Crystal record: BaNi2Si2O7 (Cmcm)

The starting structure is that of BaZn2Si2O7 (Cmcm), with Zn replaced by Ni.

VASP relaxed the atoms and the lattice in PBE+U, with PBE PAW potentials (O, Si, Ni_pv, Ba_sv_GW), a 520 eV cutoff, Gaussian smearing of 0.05 eV, U = 6.2 eV on Ni d and 4×4×3 k-points along the computed cell's own vectors. r2SCAN was run once at that geometry, with no U, from the same starting spins. The spins are collinear and spin–orbit coupling is left out, so no moment has an orbital part. An atom's moment is the part within a sphere round it, so the atoms' moments needn't add up to the cell's. In a test, such moments on V to Ni lay typically 0.2 to 0.4 μB from measured ordered moments. In a test, a search of spin orders like the one below ended with antiparallel spins for three in four known antiferromagnets, and with parallel ones for seven in eight ferromagnets.

Computing times, on virtual CPUs of a shared server
Method | k-points | Work | Runs | Total CPU time
PBE+U (VASP) | 4×4×3 | 1 cell of 24 atoms, relaxed | 7 | 3.8 h
r2SCAN (VASP) | 4×4×3 | 1 cell of 24 atoms, fixed geometry | 1 | 59 min
A total includes any relaxation, mostly from another method's geometry, and further runs for band edges, spin states, other properties or references, whose cells and meshes can differ.

A machine-learned potential finds that the relaxed structure, once disturbed, distorts and gains about 13 meV per atom or more. The PBE+U formation energy is against the pure elements, each relaxed by the same method but with no U on Ni. It includes the fitted corrections of Wang et al. (2021) that the Materials Project uses: −0.687 eV for each O and −2.541 eV for each Ni. In a test on known compounds, such values lay typically 0.05 eV per atom from measured enthalpies, and over 0.18 in one case of ten. It doesn't show whether the crystal is stable against other compounds.

The crystal is orthorhombic (Cmcm). Its 24-atom cell in fractional coordinates:
a, b, c = 7.381, 7.381, 7.127 Å; α, β, γ = 90°, 90°, 59.1°
O 0.822 0.7688 0.25
O 0.4345 0.8155 0.4439
O 0.7688 0.822 0.75
O 0.4345 0.8155 0.0561
O 0.178 0.2312 0.75
O 0.9157 0.0843 0.75
O 0.5655 0.1845 0.5561
O 0.1845 0.5655 0.4439
O 0.5655 0.1845 0.9439
O 0.8155 0.4345 0.9439
O 0.0843 0.9157 0.25
O 0.1845 0.5655 0.0561
O 0.8155 0.4345 0.5561
O 0.2312 0.178 0.25
Si 0.6915 0.076 0.75
Si 0.924 0.3085 0.75
Si 0.076 0.6915 0.25
Si 0.3085 0.924 0.25
Ni 0.2694 0.2694 0.5
Ni 0.7306 0.7306 0.5
Ni 0.2694 0.2694 0
Ni 0.7306 0.7306 0
Ba 0.6959 0.3041 0.25
Ba 0.3041 0.6959 0.75

Spin moments in μB, in the same order of atoms:
PBE+U: 0.00 −0.03 0.00 0.03 0.00 0.00 0.03 0.03 −0.03 0.03 0.00 −0.03 −0.03 0.00 0.00 0.00 0.00 0.00 1.80 −1.80 −1.80 1.80 0.00 0.00
r2SCAN: 0.00 −0.05 0.00 0.05 0.00 0.00 0.05 0.05 −0.05 0.05 0.00 −0.05 −0.05 0.00 0.00 0.00 0.00 0.00 1.69 −1.69 −1.69 1.69 0.00 0.00

Net spin moment of the 24-atom cell: PBE+U gives 0.00 μB, r2SCAN gives 0.00 μB
Formation energy: PBE+U gives −2.626 eV/atom
Volume: PBE+U gives 13.88 Å³ per atom

In PBE+U the state given has antiparallel spins that cancel, and a gap at the computed k-points. Its spins started with sizes of 3 μB on Ni. The crystal was first relaxed from a start with parallel spins, and two other patterns of signs were then tried at that geometry. The lower lay 3 meV per atom of Ni below the first state, so it was relaxed in its turn and is the one given. The first had parallel spins, with a net moment of 8.00 μB for this cell. So small a difference leaves the true order open. The relaxation kept the symmetry of the atoms and their starting spins. Any distortions of under 0.02 Å were then averaged out.